Crystal record: SrTaO3 (Imma)

The starting structure is a calculated one from the Open Quantum Materials Database.

The geometry is from r2SCAN (our DFT code, 500 eV cutoff) under symmetry constraints. Values from the machine-learned potential MACE-MPA-0, the hybrid HSEsol (our DFT code) and GAM (VASP) follow a separate relaxation.

Computing times, on virtual CPUs of a shared AMD EPYC server
Method | k-points | One run
r2SCAN (our DFT code) | 8×8×8 | 74 s on 1 CPU
GAM (VASP) | 8×8×8 | not given
r2SCAN+rVV10 (our DFT code) | 8×8×8 | 48 s on 1 CPU
HSEsol (our DFT code) | 8×8×8 | 43 s on 8 CPUs
HSE06 (our DFT code) | 8×8×8 | 42 s on 8 CPUs
MACE-MPA-0 | n/a | under 1 s on 1 CPU
One run is the wall time to compute the 10-atom cell from scratch, at fixed geometry with those k-points, plus any analysis of its bands, orbitals and charges, which differs between methods.

HSEsol tends to make a metal's bands too wide and its moments too large, so a GGA is often nearer to measurement. HSEsol is HSE06's screened hybrid on PBEsol in place of PBE. GAM is a nonseparable gradient functional of the Minnesota family, made for molecules, including those with transition metals. The density of states is a broadened average over interpolated bands, and can be 20% or more from the value at the Fermi level itself.

Method | Formation energy (eV/atom) | Volume per atom (Å³) | Bulk modulus (GPa) | Density of states within 0.4 eV of E_F (states/eV per atom)
r2SCAN | −3.125 | 13.07 | n/a | 0.23
MACE-MPA-0 | −3.019 | 13.33 | 178 | n/a
HSEsol | n/a | 12.74 | n/a | 0.19
GAM | −2.378 | 13.50 | n/a | 0.26

It has no band gap in r2SCAN, and the states at the Fermi level are mainly Ta d. It has none in HSEsol or HSE06 either.

A sample of this composition has been made, with a cell that fits Pm-3m (Okuma et al., 2024).

At 0 K, PBEsol in our DFT code finds an imaginary vibration in a supercell of 80 atoms, which may only come from too few k-points.

The crystal is orthorhombic (Imma). Its primitive cell in fractional coordinates:
a, b, c = 5.695, 5.695, 5.695 Å; α, β, γ = 120.05°, 90.1°, 119.83°
O 0.2208 0.9708 0.25
O 0.7792 0.0292 0.75
O 0.2648 0.5 0.2648
O 0.7352 0.5 0.7352
O 0.7352 0 0.2352
O 0.2648 0 0.7648
Sr 0.7493 0.4993 0.25
Sr 0.2507 0.5007 0.75
Ta 0 0 0
Ta 0.5 0 0.5